Magnetic moments of Tb2V2Hg (P2/m)

The starting structure is that of Pr2Cu2Cd (C2/m), with Pr replaced by Tb, Cu replaced by V, and Cd replaced by Hg.

Method
VASP relaxed the atoms and the lattice in PBE, with PBE PAW potentials (V_pv, Tb_3, Hg), a 520 eV cutoff, Gaussian smearing of 0.1 eV and 4×3×3 k-points along the computed cell's own vectors. The spins are collinear and spin–orbit coupling is left out, so no moment has an orbital part. An atom's moment is the part within a sphere round it, so the atoms' moments needn't add up to the cell's. In a test, such moments on V to Ni lay typically 0.2 to 0.4 μB from measured ordered moments. In a test, a search of spin orders like the one below ended with antiparallel spins for three in four known antiferromagnets, and with parallel ones for seven in eight ferromagnets.

Computing times, on virtual CPUs of a shared Intel Xeon server
Method | k-points | Work | Runs | Total CPU time
PBE (VASP) | 4×3×3 | 1 cell of 20 atoms, relaxed | 15 | 22 h
A total includes any relaxation, mostly from another method's geometry, and further runs for band edges, spin states, other properties or references, whose cells and meshes can differ.

A machine-learned potential finds that the relaxed structure, once disturbed, distorts and gains about 39 meV per atom or more. The atoms moved far, or the cell changed much in shape, as it relaxed. So its bonds may not be those of the starting structure. The relaxed crystal lies within 0.1 Å of the higher symmetry Cmmm. In a test of crystals so near a higher symmetry, about one in twenty had stopped over 1 meV per atom short of its minimum. The 4f electrons of Tb are frozen in the core, as in Tb³⁺, so no computed moment includes theirs. By Hund's rules the free ion has 9 μB, from spin and orbit together, and a crystal's field can lower that. The PBE formation energy is against the pure elements, each relaxed by the same method, and has no fitted corrections. In a test on known compounds, such values lay typically 0.05 eV per atom from measured enthalpies, and over 0.18 in one case of ten.

Results
Property | Method and value
Net spin moment of the 20-atom cell, without the 4f electrons of Tb | PBE gives 0.00 μB
Formation energy | PBE gives 0.082 eV/atom
Volume | PBE gives 22.53 Å³ per atom

In PBE the state given has antiparallel spins that cancel, and no gap or one of under 0.1 eV. Its spins started with sizes of 2.5 μB on V. The cell was doubled to hold this order. The crystal was first relaxed from a start with parallel spins, and two other patterns of signs were then tried at that geometry. The lower lay 17 meV per atom of V below the first state, so it was relaxed in its turn and is the one given. The first had no atom with a moment of 0.1 μB or more, with a net moment of 0.01 μB for this cell. An order that wasn't tried may lie lower. The relaxation kept the symmetry of the atoms and their starting spins. Any distortions of under 0.02 Å were then averaged out. The crystal started in the space group C2/m and ended in P2/m. That change may belong to this one state at 0 K, and need not be seen in a sample.

As the formation energy is positive, the crystal is unstable against its elements in this method.

Structure
The crystal is monoclinic (P2/m). Its 20-atom cell in extended XYZ format, in Å:
20
Lattice="0 -6.7551 0 8.3557 0 -0.008 -2.1087 0 7.9859" pbc="T T T"
V 2.075 -5.066 4.415
V 4.172 -5.066 3.563
V 4.172 -1.689 3.563
V 2.075 -1.689 4.415
V 6.253 -1.689 4.411
V -0.006 -1.689 3.567
V -0.006 -5.066 3.567
V 6.253 -5.066 4.411
Tb 2.085 0 1.879
Tb 4.162 0 6.099
Tb 6.263 0 1.875
Tb -0.016 0 6.103
Tb 6.263 -3.378 1.875
Tb -0.016 -3.378 6.103
Tb 2.085 -3.378 1.879
Tb 4.162 -3.378 6.099
Hg 4.178 -5.066 -0.004
Hg 4.178 -1.689 -0.004
Hg 0 -1.689 0
Hg 0 -5.066 0

Spin moments in μB, without the 4f electrons of Tb, in the same order of atoms:
PBE: 1.11 −1.11 1.11 −1.11 −1.11 1.11 −1.11 1.11 0.00 0.00 0.00 0.00 0.00 0.00 0.00 0.00 0.00 0.00 0.00 0.00